Relaxed structures: Li3Co2CuO6

In Li3Co2CuO6, every Cu atom was replaced by Zn, Ag or Au. Each began in the structure of Li3Co2CuO6, and the atoms and the lattice relaxed within its symmetry.

Li3Co2CuO6 (C2/m), spin-polarized, relaxed in PBEsol (VASP):
{"group": "C2/m", "cell": {"a": 12.48, "b": 2.826, "c": 5.689, "beta": 102.62}, "sites": [["Co", "4i", 0.1689, 0, 0.3346], ["Cu", "2b", 0, 0.5, 0], ["Li", "2d", 0, 0.5, 0.5], ["Li", "4i", 0.1647, 0, 0.8357], ["O", "4i", 0.0126, 0, 0.2496], ["O", "4i", 0.1692, 0.5, 0.1134], ["O", "4i", 0.1751, 0.5, 0.5626]]}

Li3Co2AuO6 (C2/m), held on the lattice of Li3Co2CuO6, spin-polarized, relaxed in PBEsol (VASP):
{"group": "C2/m", "cell": {"a": 12.506, "b": 2.824, "c": 5.683, "beta": 102.54}, "sites": [["Au", "2b", 0, 0.5, 0], ["Co", "4i", 0.1729, 0, 0.3476], ["Li", "2d", 0, 0.5, 0.5], ["Li", "4i", 0.1659, 0, 0.839], ["O", "4i", 0.0194, 0, 0.2874], ["O", "4i", 0.1742, 0.5, 0.5708], ["O", "4i", 0.18, 0.5, 0.1286]]}
